Computed properties of In5P2AsBi2 (R3m)

In5P2AsBi2 was derived from Ga5P2AsSb2 (R3m; itself made from GaSb by substitution) by replacing Ga by In, then replacing Sb by Bi.

Our DFT code relaxed the cell in r2SCAN, with our DFT code's soft PAW datasets, plane waves to 500 eV, Gaussian smearing of 0.1 eV. A copy was also relaxed with the hybrid HISS (our DFT code), PBEsol (our DFT code) and the machine-learned potential MACE-MPA-0.

Computing times, on virtual CPUs of a shared AMD EPYC server
Method | k-points | One run
r2SCAN (our DFT code) | 7×7×7 | 2.7 min on 1 CPU
PBEsol (our DFT code) | 7×7×7 | 2.1 min on 1 CPU
r2SCAN+SOC (our DFT code) | 7×7×7 | 1.9 min on 4 CPUs
TASK (VASP) | 7×7×7 | not given
HSE06 (our DFT code) | 7×7×7 | 64 s on 16 CPUs
HISS (our DFT code) | 4×4×4 | 80 s on 4 CPUs
MACE-MPA-0 | n/a | under 1 s on 1 CPU
One run is the wall time to compute the 10-atom cell from scratch, at fixed geometry with those k-points, plus any analysis of its bands, orbitals and charges, which differs between methods. Semilocal runs correct the energies, forces and stresses of HISS (our DFT code) for a coarse k-mesh, and a single run's time leaves them out.

A machine-learned potential finds that this structure, once disturbed, distorts and gains at least 11 meV per atom. The formation energy's elemental references include orthorhombic P. HISS is a doubly range-separated hybrid on PBE, with exact exchange only at middle range.

Trigonal, R3m (No. 160, hexagonal axes), with a = 4.431 Å, c = 54.778 Å
P 3a (0, 0, 0.5506), 3a (0, 0, 0.9442)
In 3a (0, 0, 0.9908), 3a (0, 0, 0.3989), 3a (0, 0, 0.8075), 3a (0, 0, 0.2043), 3a (0, 0, 0.5975)
As 3a (0, 0, 0.1557)
Bi 3a (0, 0, 0.3463), 3a (0, 0, 0.7542)

Formation energy (eV/atom): r2SCAN gives −0.184, PBEsol gives −0.031, MACE-MPA-0 gives −0.077
Volume per atom (Å³): r2SCAN gives 31.05, HISS gives 30.27, PBEsol gives 30.60, MACE-MPA-0 gives 31.90
Bulk modulus (GPa): MACE-MPA-0 gives 46
Highest TO phonon at Γ (cm⁻¹): r2SCAN gives 311, PBEsol gives 305, MACE-MPA-0 gives 304

It has no band gap in r2SCAN. It has none in HISS either.

At 0 K, r2SCAN finds no imaginary vibration at the zone centre.